Relaxed structures: Ca3PbO

A uniaxial stress strained Ca3PbO along [110]. Positive strain is tensile. The atoms and the rest of the lattice relaxed, so that the only stress is the imposed one.

Ca3PbO (Pm-3m), relaxed in r2SCAN (VASP):
{"group": "Pm-3m", "cell": {"a": 4.846}, "sites": [["Ca", "3c", 0, 0.5, 0.5], ["O", "1b", 0.5, 0.5, 0.5], ["Pb", "1a", 0, 0, 0]]}

Ca3PbO (Pm-3m), relaxed in r2SCAN+rVV10 (VASP):
{"group": "Pm-3m", "cell": {"a": 4.836}, "sites": [["Ca", "3c", 0, 0.5, 0.5], ["O", "1b", 0.5, 0.5, 0.5], ["Pb", "1a", 0, 0, 0]]}

Ca3PbO (Pm-3m), -1% uniaxial strain along [110], relaxed in r2SCAN (VASP):
{"group": "Cmmm", "cell": {"a": 6.785, "b": 6.861, "c": 4.856}, "sites": [["Ca", "2b", 0, 0.5, 0], ["Ca", "4f", 0.25, 0.25, 0.5], ["O", "2c", 0, 0.5, 0.5], ["Pb", "2a", 0, 0, 0]]}

Ca3PbO (Pm-3m), -1% uniaxial strain along [110], relaxed in PBEsol (Quantum ESPRESSO):
{"group": "Cmmm", "cell": {"a": 6.716, "b": 6.787, "c": 4.811}, "sites": [["Ca", "2b", 0, 0.5, 0], ["Ca", "4f", 0.25, 0.25, 0.5], ["O", "2c", 0, 0.5, 0.5], ["Pb", "2a", 0, 0, 0]]}

Ca3PbO (Pm-3m), -1% uniaxial strain along [110], relaxed in r2SCAN+rVV10 (VASP):
{"group": "Cmmm", "cell": {"a": 6.77, "b": 6.848, "c": 4.845}, "sites": [["Ca", "2b", 0, 0.5, 0], ["Ca", "4f", 0.25, 0.25, 0.5], ["O", "2c", 0, 0.5, 0.5], ["Pb", "2a", 0, 0, 0]]}

Ca3PbO (Pm-3m), -1% uniaxial strain along [110], relaxed in AM05 (SIESTA):
{"group": "Cmmm", "cell": {"a": 6.75, "b": 6.821, "c": 4.834}, "sites": [["Ca", "2b", 0, 0.5, 0], ["Ca", "4f", 0.25, 0.25, 0.5], ["O", "2c", 0, 0.5, 0.5], ["Pb", "2a", 0, 0, 0]]}

Ca3PbO (Pm-3m), +1% uniaxial strain along [110], relaxed in r2SCAN (VASP):
{"group": "Cmmm", "cell": {"a": 6.847, "b": 6.922, "c": 4.836}, "sites": [["Ca", "2b", 0, 0.5, 0], ["Ca", "4f", 0.25, 0.25, 0.5], ["O", "2c", 0, 0.5, 0.5], ["Pb", "2a", 0, 0, 0]]}

Ca3PbO (Pm-3m), +1% uniaxial strain along [110], relaxed in PBEsol (Quantum ESPRESSO):
{"group": "Cmmm", "cell": {"a": 6.779, "b": 6.851, "c": 4.784}, "sites": [["Ca", "2b", 0, 0.5, 0], ["Ca", "4f", 0.25, 0.25, 0.5], ["O", "2c", 0, 0.5, 0.5], ["Pb", "2a", 0, 0, 0]]}

Ca3PbO (Pm-3m), +1% uniaxial strain along [110], relaxed in r2SCAN+rVV10 (VASP):
{"group": "Cmmm", "cell": {"a": 6.83, "b": 6.907, "c": 4.827}, "sites": [["Ca", "2b", 0, 0.5, 0], ["Ca", "4f", 0.25, 0.25, 0.5], ["O", "2c", 0, 0.5, 0.5], ["Pb", "2a", 0, 0, 0]]}

Ca3PbO (Pm-3m), +1% uniaxial strain along [110], relaxed in AM05 (SIESTA):
{"group": "Cmmm", "cell": {"a": 6.813, "b": 6.886, "c": 4.809}, "sites": [["Ca", "2b", 0, 0.5, 0], ["Ca", "4f", 0.25, 0.25, 0.5], ["O", "2c", 0, 0.5, 0.5], ["Pb", "2a", 0, 0, 0]]}

Ca3PbO (Pm-3m), +2% uniaxial strain along [110], relaxed in r2SCAN (VASP):
{"group": "Cmmm", "cell": {"a": 6.841, "b": 6.99, "c": 4.826}, "sites": [["Ca", "2b", 0, 0.5, 0], ["Ca", "4f", 0.25, 0.25, 0.5], ["O", "2c", 0, 0.5, 0.5], ["Pb", "2a", 0, 0, 0]]}

Ca3PbO (Pm-3m), +2% uniaxial strain along [110], relaxed in PBEsol (Quantum ESPRESSO):
{"group": "Cmmm", "cell": {"a": 6.774, "b": 6.919, "c": 4.773}, "sites": [["Ca", "2b", 0, 0.5, 0], ["Ca", "4f", 0.25, 0.25, 0.5], ["O", "2c", 0, 0.5, 0.5], ["Pb", "2a", 0, 0, 0]]}

Ca3PbO (Pm-3m), +2% uniaxial strain along [110], relaxed in r2SCAN+rVV10 (VASP):
{"group": "Cmmm", "cell": {"a": 6.823, "b": 6.976, "c": 4.817}, "sites": [["Ca", "2b", 0, 0.5, 0], ["Ca", "4f", 0.25, 0.25, 0.5], ["O", "2c", 0, 0.5, 0.5], ["Pb", "2a", 0, 0, 0]]}

Ca3PbO (Pm-3m), +2% uniaxial strain along [110], relaxed in AM05 (SIESTA):
{"group": "Cmmm", "cell": {"a": 6.809, "b": 6.954, "c": 4.798}, "sites": [["Ca", "2b", 0, 0.5, 0], ["Ca", "4f", 0.25, 0.25, 0.5], ["O", "2c", 0, 0.5, 0.5], ["Pb", "2a", 0, 0, 0]]}

Ca3PbO (Pm-3m), +2% uniaxial strain along [110], other dimensions held, relaxed in r2SCAN (VASP):
{"group": "Cmmm", "cell": {"a": 6.853, "b": 6.99, "c": 4.846}, "sites": [["Ca", "2b", 0, 0.5, 0], ["Ca", "4f", 0.25, 0.25, 0.5], ["O", "2c", 0, 0.5, 0.5], ["Pb", "2a", 0, 0, 0]]}

Ca3PbO (Pm-3m), +2% uniaxial strain along [110], other dimensions held, relaxed in PBEsol (Quantum ESPRESSO):
{"group": "Cmmm", "cell": {"a": 6.784, "b": 6.919, "c": 4.797}, "sites": [["Ca", "2b", 0, 0.5, 0], ["Ca", "4f", 0.25, 0.25, 0.5], ["O", "2c", 0, 0.5, 0.5], ["Pb", "2a", 0, 0, 0]]}

Ca3PbO (Pm-3m), +2% uniaxial strain along [110], other dimensions held, relaxed in r2SCAN+rVV10 (VASP):
{"group": "Cmmm", "cell": {"a": 6.839, "b": 6.976, "c": 4.836}, "sites": [["Ca", "2b", 0, 0.5, 0], ["Ca", "4f", 0.25, 0.25, 0.5], ["O", "2c", 0, 0.5, 0.5], ["Pb", "2a", 0, 0, 0]]}

Ca3PbO (Pm-3m), +2% uniaxial strain along [110], other dimensions held, relaxed in AM05 (SIESTA):
{"group": "Cmmm", "cell": {"a": 6.818, "b": 6.954, "c": 4.821}, "sites": [["Ca", "2b", 0, 0.5, 0], ["Ca", "4f", 0.25, 0.25, 0.5], ["O", "2c", 0, 0.5, 0.5], ["Pb", "2a", 0, 0, 0]]}
